Relaxed structures: Sc4InN5

One point defect at a time was put into Sc4InN5: N vacancy (site 2 of 3); In-on-Sc antisite (site 2 of 2); N interstitial. The perfect cell has 30 atoms. Its lattice was held, and the atoms relaxed.

A neutral N interstitial in Sc4InN5 (R-3m), 30-atom cell, spin-polarized, relaxed in PBEsol (VASP):
31
Lattice="4.797 -2.7696 0 4.797 2.7696 0 -1.599 0.9232 12.9494" pbc="T T T"
In 3.198 -0.147 0.06
In 6.376 -0.14 0.1
In 4.817 2.628 0.1
N 1.605 0.857 1.442
N 4.79 0.856 1.442
N 7.995 0.856 1.419
Sc 4.797 -0.956 2.663
Sc 3.196 1.81 2.657
Sc 6.397 1.816 2.673
N 0.003 0.004 3.924
N 3.195 0.002 3.926
N 6.396 0.006 3.929
Sc 3.216 -1.825 5.196
Sc 4.779 0.946 5.197
Sc 1.599 0.961 5.219
N 4.768 -0.86 6.447
N 3.228 1.909 6.446
N 1.599 -0.822 6.477
Sc 6.396 0.199 7.681
Sc -0.033 0.021 7.766
Sc 3.23 0.021 7.766
N 1.599 1.371 8.744
N 4.719 0.84 9.088
N 8.073 0.839 9.088
N 1.599 0.294 9.397
Sc 4.757 -1.077 10.38
Sc 3.241 1.693 10.382
Sc 6.397 1.513 10.547
N 3.23 -0.214 11.671
N 1.599 2.507 11.655
N 4.765 2.555 11.672
